Relaxed structures: SrSnO3

In SrSnO3, every Sn atom was replaced by Ti, Zr or Hf. Each began in the structure of SrSnO3, and the atoms and the lattice relaxed within its symmetry.

SrSnO3 (Imma), relaxed in LAK (VASP):
{"group": "Imma", "cell": {"a": 5.748, "b": 8.099, "c": 5.794}, "sites": [["O", "4e", 0, 0.25, 0.571], ["O", "8g", 0.25, 0.0388, 0.25], ["Sn", "4b", 0, 0, 0.5], ["Sr", "4e", 0, 0.25, 0.0067]]}

SrSnO3 (Imma), relaxed in rev-vdW-DF2 (CP2K):
{"group": "Imma", "cell": {"a": 5.801, "b": 8.184, "c": 5.866}, "sites": [["O", "4e", 0, 0.25, 0.5836], ["O", "8g", 0.25, 0.0476, 0.25], ["Sn", "4b", 0, 0, 0.5], ["Sr", "4e", 0, 0.25, 0.0099]]}

SrTiO3 (Imma), relaxed in rev-vdW-DF2 (CP2K):
{"group": "Imma", "cell": {"a": 5.549, "b": 7.84, "c": 5.562}, "sites": [["O", "4e", 0, 0.25, 0.5289], ["O", "8g", 0.25, 0.0147, 0.25], ["Sr", "4e", 0, 0.25, 0.0005], ["Ti", "4b", 0, 0, 0.5]]}

SrZrO3 (Imma), relaxed in rev-vdW-DF2 (CP2K):
{"group": "Imma", "cell": {"a": 5.852, "b": 8.228, "c": 5.88}, "sites": [["O", "4e", 0, 0.25, 0.5808], ["O", "8g", 0.25, 0.045, 0.25], ["Sr", "4e", 0, 0.25, 0.0099], ["Zr", "4b", 0, 0, 0.5]]}

SrHfO3 (Imma), relaxed in PBEsol (VASP):
{"group": "Imma", "cell": {"a": 5.756, "b": 8.087, "c": 5.777}, "sites": [["Hf", "4b", 0, 0, 0.5], ["O", "4e", 0, 0.25, 0.5769], ["O", "8g", 0.25, 0.0419, 0.25], ["Sr", "4e", 0, 0.25, 0.0092]]}

SrHfO3 (Imma), relaxed in LAK (VASP):
{"group": "Imma", "cell": {"a": 5.809, "b": 8.172, "c": 5.83}, "sites": [["Hf", "4b", 0, 0, 0.5], ["O", "4e", 0, 0.25, 0.5716], ["O", "8g", 0.25, 0.0386, 0.25], ["Sr", "4e", 0, 0.25, 0.0074]]}

SrHfO3 (Imma), relaxed in rev-vdW-DF2 (CP2K):
{"group": "Imma", "cell": {"a": 5.783, "b": 8.141, "c": 5.809}, "sites": [["Hf", "4b", 0, 0, 0.5], ["O", "4e", 0, 0.25, 0.5676], ["O", "8g", 0.25, 0.0361, 0.25], ["Sr", "4e", 0, 0.25, 0.0061]]}

SrTiO3 (Imma), held on the lattice of SrSnO3, relaxed in PBEsol (VASP):
{"group": "Imma", "cell": {"a": 5.718, "b": 8.056, "c": 5.773}, "sites": [["O", "4e", 0, 0.25, 0.506], ["O", "8g", 0.25, 0.003, 0.25], ["Sr", "4e", 0, 0.25, 0.9998], ["Ti", "4b", 0, 0, 0.5]]}
